Relaxed structures: CdZnSSe

Films of CdZnSSe with (010) faces were cut to different thicknesses. Each has the bulk's composition, and bare surfaces. Indices refer to the conventional cell of the ordered crystal (Pm). The in-plane lattice was held at the bulk's, and all atoms relaxed.

CdZnSSe (Pm), relaxed in r2SCAN (VASP):
{"group": "Pm", "cell": {"a": 6.627, "b": 4.052, "c": 7.136, "beta": 90.01}, "sites": [["Cd", "1a", 0.0108, 0, 0.6582], ["Cd", "1b", 0.4929, 0.5, 0.8462], ["S", "1a", 0.1319, 0, 0.3137], ["S", "1b", 0.1101, 0.5, 0.8548], ["Se", "1a", 0.6127, 0, 0.6451], ["Se", "1b", 0.6366, 0.5, 0.1873], ["Zn", "1a", 0.4856, 0, 0.3252], ["Zn", "1b", 0.0114, 0.5, 0.1695]]}

CdZnSSe (Pm), relaxed in PBEsol (VASP):
{"group": "Pm", "cell": {"a": 6.59, "b": 4.025, "c": 7.076, "beta": 90.02}, "sites": [["Cd", "1a", 0.0109, 0, 0.3416], ["Cd", "1b", 0.4918, 0.5, 0.1543], ["S", "1a", 0.1315, 0, 0.6859], ["S", "1b", 0.1103, 0.5, 0.146], ["Se", "1a", 0.6137, 0, 0.3545], ["Se", "1b", 0.6367, 0.5, 0.8132], ["Zn", "1a", 0.4855, 0, 0.6748], ["Zn", "1b", 0.0116, 0.5, 0.8297]]}

The (010) surface of CdZnSSe (Pm), 6.0 Å film, relaxed in r2SCAN (VASP):
12
Lattice="7.1358 0.0018 0 -0.0002 6.6271 0 0 0 17.025" pbc="T T F"
S 1.158 0.727 6.354
Se 5.652 4.313 6.372
Cd 0.762 3.128 6.745
Zn 6.307 6.515 6.98
Cd 2.429 0.176 8.512
S 4.925 0.996 8.512
Zn 4.84 3.419 8.512
Se 2.455 4.109 8.512
Zn 6.307 6.515 10.045
Cd 0.762 3.128 10.28
S 1.158 0.727 10.671
Se 5.652 4.313 10.653

The (010) surface of CdZnSSe (Pm), 6.0 Å film, relaxed in PBEsol (VASP):
12
Lattice="7.0762 0 0 -0.0018 6.5897 0 0 0 17.025" pbc="T T F"
S 1.152 0.727 6.361
Se 5.604 4.279 6.371
Cd 0.755 3.106 6.787
Zn 6.248 6.475 6.998
Cd 2.388 0.181 8.512
S 4.864 0.99 8.512
Zn 4.824 3.394 8.512
Se 2.453 4.1 8.512
Zn 6.248 6.475 10.027
Cd 0.755 3.106 10.238
S 1.152 0.727 10.664
Se 5.604 4.279 10.654

The (010) surface of CdZnSSe (Pm), 10.1 Å film, relaxed in r2SCAN (VASP):
20
Lattice="7.1358 0.0018 0 -0.0002 6.6271 0 0 0 21.05" pbc="T T F"
S 1.107 0.683 6.326
Se 5.669 4.288 6.364
Cd 0.748 3.076 6.748
Zn 6.304 6.462 7.087
Cd 2.436 0.136 8.409
Zn 4.83 3.332 8.441
Se 2.494 4.094 8.4
S 4.901 0.955 8.563
Zn 5.95 0.146 10.525
S 1.087 0.773 10.525
Cd 1.14 3.338 10.525
Se 5.796 4.278 10.525
S 4.901 0.955 12.487
Cd 2.436 0.136 12.641
Zn 4.83 3.332 12.609
Se 2.494 4.094 12.649
Zn 6.304 6.462 13.963
Cd 0.748 3.076 14.302
S 1.107 0.683 14.723
Se 5.669 4.288 14.686

The (010) surface of CdZnSSe (Pm), 10.1 Å film, relaxed in PBEsol (VASP):
20
Lattice="7.0762 0 0 -0.0018 6.5897 0 0 0 21.05" pbc="T T F"
S 1.1 0.678 6.353
Se 5.617 4.256 6.377
Cd 0.734 3.049 6.803
Zn 6.245 6.419 7.123
Cd 2.403 0.135 8.43
Se 2.483 4.079 8.414
Zn 4.806 3.308 8.457
S 4.845 0.948 8.581
Zn 5.898 0.152 10.525
S 1.079 0.783 10.525
Cd 1.144 3.326 10.525
Se 5.758 4.257 10.525
S 4.845 0.948 12.469
Cd 2.403 0.135 12.619
Zn 4.806 3.308 12.593
Se 2.483 4.079 12.636
Zn 6.245 6.419 13.927
Cd 0.734 3.049 14.247
S 1.1 0.678 14.697
Se 5.617 4.256 14.673

The (010) surface of CdZnSSe (Pm), 14.1 Å film, relaxed in r2SCAN (VASP):
28
Lattice="7.1358 0.0018 0 -0.0002 6.6271 0 0 0 25.0749" pbc="T T F"
S 1.088 0.661 6.299
Se 5.666 4.281 6.362
Cd 0.744 3.058 6.702
Zn 6.296 6.453 7.107
Cd 2.444 0.109 8.362
Zn 4.829 3.318 8.436
Se 2.494 4.072 8.351
S 4.896 0.939 8.594
S 1.071 0.756 10.472
Cd 1.131 3.308 10.468
Se 5.809 4.265 10.508
Zn 5.944 0.129 10.58
Cd 2.426 0.112 12.537
S 4.892 0.93 12.537
Zn 4.827 3.277 12.537
Se 2.525 4.091 12.537
Zn 5.944 0.129 14.495
S 1.071 0.756 14.603
Cd 1.131 3.308 14.607
Se 5.809 4.265 14.567
S 4.896 0.939 16.481
Zn 4.829 3.318 16.639
Cd 2.444 0.109 16.713
Se 2.494 4.072 16.724
Zn 6.296 6.453 17.968
Cd 0.744 3.058 18.373
Se 5.666 4.281 18.713
S 1.088 0.661 18.776

The (010) surface of CdZnSSe (Pm), 14.1 Å film, relaxed in PBEsol (VASP):
28
Lattice="7.0762 0 0 -0.0018 6.5897 0 0 0 25.0749" pbc="T T F"
S 1.08 0.656 6.344
Se 5.609 4.245 6.379
Cd 0.726 3.031 6.776
Zn 6.234 6.404 7.149
Cd 2.408 0.114 8.404
Se 2.481 4.06 8.377
Zn 4.8 3.283 8.452
S 4.843 0.926 8.625
S 1.067 0.766 10.494
Cd 1.13 3.297 10.48
Se 5.764 4.239 10.514
Zn 5.897 0.124 10.593
Cd 2.414 0.123 12.537
S 4.853 0.926 12.537
Zn 4.792 3.263 12.537
Se 2.506 4.084 12.537
Zn 5.897 0.124 14.482
S 1.067 0.766 14.581
Cd 1.13 3.297 14.595
Se 5.764 4.239 14.561
S 4.843 0.926 16.45
Zn 4.8 3.283 16.623
Cd 2.408 0.114 16.671
Se 2.481 4.06 16.698
Zn 6.234 6.404 17.926
Cd 0.726 3.031 18.299
S 1.08 0.656 18.731
Se 5.609 4.245 18.696

The (010) surface of CdZnSSe (Pm), 18.1 Å film, relaxed in r2SCAN (VASP):
36
Lattice="7.1358 0.0018 0 -0.0002 6.6271 0 0 0 29.0999" pbc="T T F"
S 1.063 0.648 6.286
Se 5.656 4.271 6.344
Cd 0.734 3.047 6.682
Zn 6.269 6.446 7.1
Cd 2.432 0.099 8.341
Se 2.494 4.063 8.316
Zn 4.825 3.297 8.414
S 4.884 0.925 8.6
Cd 1.133 3.304 10.432
S 1.067 0.751 10.451
Se 5.81 4.254 10.489
Zn 5.943 0.119 10.593
Cd 2.445 0.105 12.495
Zn 4.835 3.27 12.522
Se 2.537 4.087 12.492
S 4.905 0.92 12.562
Zn 5.951 0.117 14.55
S 1.069 0.755 14.55
Cd 1.129 3.296 14.55
Se 5.826 4.258 14.55
S 4.905 0.92 16.538
Cd 2.445 0.105 16.605
Zn 4.835 3.27 16.577
Se 2.537 4.087 16.608
Zn 5.943 0.119 18.507
S 1.067 0.751 18.649
Se 5.81 4.254 18.611
Cd 1.133 3.304 18.667
S 4.884 0.925 20.5
Zn 4.825 3.297 20.686
Cd 2.432 0.099 20.759
Se 2.494 4.063 20.784
Zn 6.269 6.446 22
Cd 0.734 3.047 22.418
S 1.063 0.648 22.814
Se 5.656 4.271 22.756

The (010) surface of CdZnSSe (Pm), 18.1 Å film, relaxed in PBEsol (VASP):
36
Lattice="7.0762 0 0 -0.0018 6.5897 0 0 0 29.0999" pbc="T T F"
S 1.069 0.645 6.346
Se 5.602 4.24 6.383
Cd 0.717 3.021 6.767
Zn 6.227 6.396 7.165
Cd 2.404 0.104 8.401
Se 2.479 4.051 8.359
Zn 4.795 3.272 8.455
S 4.837 0.916 8.646
S 1.06 0.757 10.489
Cd 1.126 3.287 10.457
Se 5.762 4.229 10.516
Zn 5.892 0.113 10.619
Cd 2.422 0.108 12.515
Zn 4.79 3.245 12.535
Se 2.51 4.073 12.506
S 4.858 0.91 12.577
Zn 5.897 0.11 14.55
S 1.059 0.757 14.55
Cd 1.118 3.276 14.55
Se 5.773 4.231 14.55
S 4.858 0.91 16.523
Cd 2.422 0.108 16.585
Zn 4.79 3.245 16.565
Se 2.51 4.073 16.594
Zn 5.892 0.113 18.481
S 1.06 0.757 18.611
Cd 1.126 3.287 18.643
Se 5.762 4.229 18.584
S 4.837 0.916 20.454
Zn 4.795 3.272 20.645
Cd 2.404 0.104 20.698
Se 2.479 4.051 20.741
Zn 6.227 6.396 21.935
Cd 0.717 3.021 22.333
Se 5.602 4.24 22.717
S 1.069 0.645 22.754
